Crystal record: HgAl2Te2Se2 (P1)

This crystal was derived from HgGa2S2Se2 (P1) by replacing S by Te, then replacing Ga by Al.

Method
r2SCAN: meta-GGA DFT (VASP), gave the structure
HSE06: hybrid DFT (VASP), relaxed for itself
PBEsol: plane-wave DFT (GPAW), relaxed for itself

Computing times, on virtual CPUs of a shared Intel Xeon server
Method | k-points | One run
r2SCAN (VASP) | 5×5×4 | not given
r2SCAN (GPAW) | 5×5×4 | 3.3 min on 4 CPUs
PBEsol (GPAW) | 5×5×4 | 2.3 min on 2 CPUs
SCAN (GPAW) | 5×5×4 | 3.5 min on 4 CPUs
DD-RSH-CAM (VASP) | 3×3×3 | not given
HSE06 (VASP) | 3×3×2 | not given
One run is the wall time to compute the 7-atom cell from scratch, at fixed geometry with those k-points, plus any analysis of its bands, orbitals and charges, which differs between methods. One run of DD-RSH-CAM (VASP) leaves out the run for its permittivity. Semilocal runs correct the energies, forces and stresses of HSE06 (VASP) for a coarse k-mesh, and a single run's time leaves them out.

Spin-orbit coupling is left out of the properties listed below, though the crystal holds Hg and Te. The HSE06 k-mesh is coarse, which can put its gap about 0.05 eV off.

Structure
data_HgAl2Te2Se2
_symmetry_space_group_name_H-M 'P1'
_symmetry_Int_Tables_number 1
_cell_length_a 5.993
_cell_length_b 6.075
_cell_length_c 7.015
_cell_angle_alpha 114.05
_cell_angle_beta 114.63
_cell_angle_gamma 90.25
loop_
_atom_site_label
_atom_site_fract_x
_atom_site_fract_y
_atom_site_fract_z
Te1 0.8814 0.8739 0.2877
Te2 0.138 0.6057 0.716
Al1 0.5051 0.4886 0.0046
Al2 0.7287 0.2625 0.5011
Se1 0.6017 0.1513 0.7394
Se2 0.398 0.4001 0.2638
Hg1 0.9991 0.0024 0.9947

Al has 2 Se at 2.40 to 2.41 and 2 Te at 2.63 to 2.64 Å; Hg has 2 Se at 2.74 to 2.75 and 2 Te at 2.80 Å.

Properties
Property | r2SCAN | HSE06 | PBEsol
Band gap (eV) | 1.54 | 1.97 | 1.24
Formation energy (eV/atom) | −0.641 | −0.662 | −0.500
Volume per atom (Å³) | 29.61 | 29.57 | 28.55
Bulk modulus (GPa) | 34 | n/a | 33
Harmonic-mean electron mass (m_e) | 0.183 | 0.178 | 0.149
Harmonic-mean hole mass (m_e) | n/a | 0.82 | n/a

In r2SCAN the gap is nearly direct; the valence edge is mainly Te p.

Stability
At 0 K, PBEsol finds no imaginary vibration at the zone centre.